MnS2 (P63/mmc)

This crystal was built from CrS2 (P63/mmc) by replacing Cr by Mn.

How was it computed?
Structure relaxed by rev-vdW-DF2 in the program VASP. Also run on that structure: the hybrid HSE06+D3(BJ) (VASP) and HLE17 (VASP). Relaxed separately: r2SCAN+D3(BJ) (VASP).

Computing times, on virtual CPUs of a shared Intel Xeon server
Method | k-points | One run
rev-vdW-DF2 (VASP) | 14×14×3 | not given
HLE17 (VASP) | 14×14×3 | not given
r2SCAN+D3(BJ) (VASP) | 14×14×3 | not given
HSE06+D3(BJ) (VASP) | 8×8×2 | not given
RPA@PBEsol (VASP) | n/a | not given
PBEsol+DMFT (w2dynamics) | 12×12×4 | 7.3 min on 8 CPUs
One run is the wall time to compute the 6-atom cell from scratch, at fixed geometry with those k-points, plus any analysis of its bands, orbitals and charges, which differs between methods. The RPA's time for a cell covers about twenty starts of its program, on the primitive cell and several k-meshes, which count as one run. DMFT's k-points and times are for primitive cells, which can have fewer atoms, and one run covers its bands and all the iterations of its loop.

The formation energy's elemental references include antiferromagnetic fcc Mn and the S8 molecule. HLE17 is the meta-GGA TPSS with its exchange raised by a quarter and its correlation halved, for band gaps. The density of states is a broadened average over interpolated bands, and can be 20% or more from the value at the Fermi level itself. The spins were started parallel, and another order may lie lower.

Where are the atoms?
The crystal is hexagonal (P63/mmc). Its primitive cell in extended XYZ format, in Å:
6
Lattice="3.0787 0 0 -1.5393 2.6662 0 0 0 11.6213" pbc="T T T"
S 0 1.777 1.49
S 1.539 0.889 10.131
S 1.539 0.889 7.301
S 0 1.777 4.32
Mn 0 0 2.905
Mn 0 0 8.716

What does the calculation predict?
Property | Method and value
Formation energy (eV/atom) | rev-vdW-DF2 gives −0.633
Spin moment per atom (μB) | rev-vdW-DF2 gives 0.34, HSE06+D3(BJ) gives 1.00, HLE17 gives 1.00, r2SCAN+D3(BJ) gives 1.00
Volume per atom (Å³) | rev-vdW-DF2 gives 15.90
Density of states within 0.4 eV of E_F (states/eV per atom) | rev-vdW-DF2 gives 0.53, HLE17 gives 0.39, r2SCAN+D3(BJ) gives 0.34

It has no band gap in rev-vdW-DF2, and the states at the Fermi level are mainly Mn d. Dynamical mean-field theory (PBEsol+DMFT in w2dynamics; U = 6 eV and J = 0.76 eV on Mn d; a static U of 3 eV on S p) describes the paramagnet at 600 K. Such results depend on U and J, and some true Mott insulators stay metals. The paramagnet is a metal whose quasiparticles are damped, so its mass enhancement is rough. It has a mass enhancement of 3.1 and unscreened d moments of up to 1.4 μB.

What has been measured?
A sample of this composition has been made, with a cell that fits Pa-3 (Kimber et al., 2014).

What is known of its stability?
The RPA's numerical error is about 5 meV per atom in a crystal with a clear gap and 15 in one without (40 in a magnetic metal), or at times three times that, so it doesn't resolve smaller differences. Its formation energies count from magnetic elements whose own energies can be 0.1 to 0.2 eV per atom off. In RPA@PBEsol (VASP), at the rev-vdW-DF2 geometry and so with some strain energy, this crystal's formation energy from the elements is −0.573 eV/atom.